Computed properties of La2Ru3Pt3B4 (P6/mmm)

The starting structure is that of PrIr3B2 (P6/mmm), with Pr replaced by La and Ir replaced by equal parts of Ru and Pt in one ordered arrangement.

PBEsol: plane-wave DFT (Quantum ESPRESSO), gave the structure
PET-OMat-S: machine-learned potential, relaxed for itself

Computing times, on virtual CPUs of a shared server
Method | k-points | One run
PBEsol (Quantum ESPRESSO) | 7×7×6 | 3.1 min on 8 CPUs
PET-OMat-S | n/a | under 1 s on 1 CPU
One run is the wall time to compute the 12-atom cell from scratch, at fixed geometry with those k-points, plus any analysis of its bands, orbitals and charges, which differs between methods.

The density of states is a broadened average over interpolated bands, and can be 20% or more from the value at the Fermi level itself.

data_La2Ru3Pt3B4
_symmetry_space_group_name_H-M 'P6/mmm'
_symmetry_Int_Tables_number 191
_cell_length_a 5.693
_cell_length_b 5.693
_cell_length_c 5.88
_cell_angle_alpha 90
_cell_angle_beta 90
_cell_angle_gamma 120
loop_
_atom_site_label
_atom_site_fract_x
_atom_site_fract_y
_atom_site_fract_z
B1 0.3333 0.6667 0.26
Ru1 0 0.5 0.5
La1 0 0 0.2586
Pt1 0 0.5 0

Property | PBEsol | PET-OMat-S
Formation energy (eV/atom) | −0.517 | −0.507
Volume per atom (Å³) | 13.75 | 14.20
Bulk modulus (GPa) | n/a | 198
Density of states within 0.4 eV of E_F (states/eV per atom) | 0.48 | n/a

It has no band gap in PBEsol.

At 0 K, PET-OMat-S finds no imaginary vibration at the zone centre.